Orthorhombic LuAlTa2O8 from first principles

LuAlTa2O8 was modelled from ScAlTa2O8 (Cmmm; itself made from AlTaO4 by substitution) by replacing Sc by Lu.

Method
HSE06: hybrid DFT (VASP), gave the structure
r2SCAN: meta-GGA DFT (VASP), relaxed for itself
MACE-MPA-0: machine-learned potential, relaxed for itself

Computing times, on virtual CPUs of a shared Intel Xeon server
Method | k-points | One run
HSE06 (VASP) | 4×4×3 | not given
r2SCAN (VASP) | 6×6×4 | not given
rSCAN (GPAW) | 6×6×4 | 5 min on 4 CPUs
MS1 (VASP) | 6×6×4 | not given
RS-DDH (VASP) | 3×3×3 | not given
MACE-MPA-0 | n/a | under 1 s on 1 CPU
One run is the wall time to compute the 12-atom cell from scratch, at fixed geometry with those k-points, plus any analysis of its bands, orbitals and charges, which differs between methods. One run of RS-DDH (VASP) leaves out the run for its permittivity. Semilocal runs correct the energies, forces and stresses of HSE06 (VASP) for a coarse k-mesh, and a single run's time leaves them out.

The HSE06 k-mesh is coarse, which can put its gap about 0.05 eV off.

Structure
The crystal is orthorhombic (Cmmm). Its primitive cell in fractional coordinates:
a, b, c = 4.729, 4.729, 6.215 Å; α, β, γ = 90°, 90°, 93.03°
O 0.7009 0.7009 0.2819
O 0.8064 0.1936 0.5
O 0.1936 0.8064 0.5
O 0.2991 0.2991 0.2819
O 0.7009 0.7009 0.7181
O 0.8209 0.1791 0
O 0.1791 0.8209 0
O 0.2991 0.2991 0.7181
Al 0.5 0.5 0.5
Lu 0.5 0.5 0
Ta 0 0 0.259
Ta 0 0 0.741

Properties
Property | Method and value
Band gap (eV) | HSE06 gives 4.07, r2SCAN gives 2.90
Formation energy (eV/atom) | HSE06 gives −3.143, r2SCAN gives −3.307, MACE-MPA-0 gives −3.212
Volume per atom (Å³) | HSE06 gives 11.57, r2SCAN gives 11.56, MACE-MPA-0 gives 11.78
Bulk modulus (GPa) | MACE-MPA-0 gives 187
Harmonic-mean hole mass (m_e) | r2SCAN gives 2.78
Shear modulus (GPa) | MACE-MPA-0 gives 91

In HSE06 the gap is direct; the valence edge is mainly O p; the conduction edge is mainly Ta d.

Stability
At 0 K, PBEsol in the program VASP finds it unstable, with imaginary vibration in a supercell of 24 atoms (down to 37i cm⁻¹).